Relaxed structures: PtNi3

In PtNi3, one Ni atom in 18 was replaced by Li, Mn or Co. All runs used one cell of 24 atoms, in which the atoms and the lattice relaxed.

PtNi3 (P63/mmc), spin-polarized, relaxed in PBEsol:
{"group": "P6_3/mmc", "cell": {"a": 5.097, "c": 4.151}, "sites": [["Ni", "6h", 0.1626, 0.3252, 0.75], ["Pt", "2c", "1/3", "2/3", 0.25]]}

Li substituting for Ni in PtNi3 (P63/mmc), 1 in 18, spin-polarized, relaxed in PBEsol:
24
Lattice="5.0818 0 4.1457 -2.5406 4.4285 4.1454 -2.5406 -4.4285 4.1454" pbc="T T T"
Ni -0.002 -1.442 3.119
Ni -1.24 0.712 3.109
Ni 1.232 0.706 3.107
Ni -2.541 -2.969 5.182
Pt -0.001 -2.946 5.193
Ni -1.256 -0.711 5.177
Ni 1.245 -0.711 5.174
Ni 3.842 -0.712 5.18
Ni 0.006 1.429 5.182
Pt -2.541 1.488 5.182
Pt 2.542 1.483 5.171
Ni -1.3 3.717 5.184
Pt 2.527 -1.484 7.244
Ni 2.544 2.987 7.244
Ni 1.31 -3.722 7.257
Pt -2.527 -1.484 7.265
Li 0 -1.458 7.255
Ni -3.841 0.712 7.254
Ni -1.247 0.726 7.252
Ni 1.248 0.726 7.257
Pt 0 2.941 7.255
Ni -1.244 -0.711 9.335
Ni 1.256 -0.711 9.333
Ni -0.005 1.429 9.327

Li substituting for Ni in PtNi3 (P63/mmc), 1 in 18, spin-polarized, relaxed in r2SCAN:
24
Lattice="5.1262 0 4.1704 -2.5609 4.4655 4.1677 -2.5609 -4.4655 4.1677" pbc="T T T"
Ni -0.006 -1.454 3.136
Ni -1.246 0.717 3.127
Ni 1.255 0.721 3.127
Ni -2.561 -2.988 5.21
Pt -0.002 -2.975 5.202
Ni -1.262 -0.716 5.206
Ni 1.256 -0.717 5.201
Ni 3.871 -0.718 5.207
Ni 0.007 1.442 5.21
Pt -2.561 1.499 5.21
Pt 2.568 1.49 5.22
Ni -1.305 3.747 5.215
Ni 1.311 -3.745 7.296
Pt -2.553 -1.497 7.307
Li 0.003 -1.484 7.295
Pt 2.558 -1.497 7.283
Ni -3.875 0.717 7.292
Ni -1.257 0.737 7.291
Ni 1.262 0.737 7.299
Pt 0.003 2.963 7.295
Ni 2.572 3.011 7.286
Ni -1.251 -0.717 9.389
Ni 1.267 -0.716 9.384
Ni -0.002 1.442 9.38

Mn substituting for Ni in PtNi3 (P63/mmc), 1 in 18, spin-polarized, relaxed in PBEsol:
24
Lattice="5.1119 0 4.1553 -2.5562 4.4225 4.1556 -2.5562 -4.4225 4.1556" pbc="T T T"
Ni 0.013 -1.439 3.121
Ni -1.24 0.714 3.124
Ni 1.247 0.716 3.116
Ni -2.556 -2.978 5.195
Pt -0.002 -2.957 5.188
Ni -1.261 -0.711 5.192
Ni 1.253 -0.711 5.19
Ni 3.87 -0.716 5.193
Ni 0.003 1.433 5.196
Pt -2.556 1.482 5.195
Pt 2.558 1.465 5.201
Ni -1.314 3.707 5.195
Ni 1.309 -3.706 7.273
Pt -2.569 -1.477 7.279
Pt 2.568 -1.477 7.265
Mn 0 -1.441 7.272
Ni -3.872 0.714 7.265
Ni -1.244 0.721 7.263
Ni 1.243 0.721 7.281
Pt 0 2.945 7.272
Ni 2.542 2.983 7.268
Ni -0.004 1.433 9.348
Ni -1.253 -0.711 9.355
Ni 1.26 -0.711 9.352

Mn substituting for Ni in PtNi3 (P63/mmc), 1 in 18, spin-polarized, relaxed in r2SCAN:
24
Lattice="5.1633 0 4.1841 -2.5796 4.4647 4.1816 -2.5796 -4.4647 4.1816" pbc="T T T"
Ni 0.013 -1.452 3.139
Ni 1.266 0.726 3.138
Ni -1.246 0.718 3.15
Ni -2.579 -2.994 5.227
Pt -0.004 -3.001 5.195
Ni -1.271 -0.718 5.217
Ni 1.266 -0.72 5.214
Ni 3.906 -0.725 5.227
Ni 0.007 1.448 5.233
Pt -2.579 1.495 5.227
Ni -1.322 3.739 5.23
Pt 2.589 1.464 5.262
Ni 1.318 -3.739 7.319
Pt -2.601 -1.491 7.332
Mn 0.002 -1.465 7.319
Pt 2.606 -1.491 7.306
Ni -3.912 0.718 7.304
Ni -1.265 0.747 7.303
Ni 1.269 0.747 7.335
Pt 0.002 2.971 7.319
Ni 2.571 3.012 7.318
Ni -1.261 -0.72 9.425
Ni 1.276 -0.718 9.421
Ni -0.002 1.448 9.405

Co substituting for Ni in PtNi3 (P63/mmc), 1 in 18, spin-polarized, relaxed in PBEsol:
24
Lattice="5.1042 0 4.1453 -2.5521 4.4154 4.1453 -2.5521 -4.4154 4.1453" pbc="T T T"
Ni 0.006 -1.436 3.112
Ni -1.245 0.716 3.11
Ni 1.247 0.72 3.111
Ni -2.552 -2.984 5.182
Pt -0.001 -2.946 5.187
Ni -1.241 -0.714 5.192
Ni 1.244 -0.716 5.193
Ni 3.862 -0.719 5.183
Ni 0 1.437 5.181
Pt -2.552 1.473 5.182
Pt 2.553 1.47 5.176
Ni -1.31 3.696 5.18
Ni 1.305 -3.696 7.252
Pt -2.556 -1.474 7.252
Pt 2.556 -1.474 7.257
Co 0 -1.42 7.254
Ni -3.86 0.716 7.253
Ni -1.238 0.712 7.254
Ni 1.238 0.712 7.254
Pt 0 2.944 7.254
Ni 2.546 2.979 7.252
Ni -1.244 -0.716 9.315
Ni 1.241 -0.714 9.317
Ni 0 1.437 9.328

Co substituting for Ni in PtNi3 (P63/mmc), 1 in 18, spin-polarized, relaxed in r2SCAN:
24
Lattice="5.1493 0 4.1648 -2.5734 4.4468 4.1633 -2.5734 -4.4468 4.1633" pbc="T T T"
Ni 0.011 -1.45 3.124
Ni -1.26 0.723 3.126
Ni 1.265 0.729 3.128
Ni -2.573 -3.002 5.204
Pt 0.001 -2.969 5.207
Ni -1.258 -0.727 5.219
Ni 1.261 -0.721 5.223
Ni 3.893 -0.726 5.206
Pt -2.573 1.481 5.204
Ni 0.002 1.45 5.208
Pt 2.576 1.478 5.203
Ni -1.317 3.721 5.204
Ni 1.312 -3.717 7.282
Pt -2.582 -1.488 7.287
Pt 2.584 -1.488 7.286
Co 0.001 -1.411 7.287
Ni -3.886 0.723 7.282
Ni -1.25 0.713 7.284
Ni 1.253 0.713 7.289
Pt 0.001 2.966 7.287
Ni 2.565 2.997 7.286
Ni -1.259 -0.721 9.35
Ni 1.26 -0.727 9.354
Ni 0.001 1.45 9.365
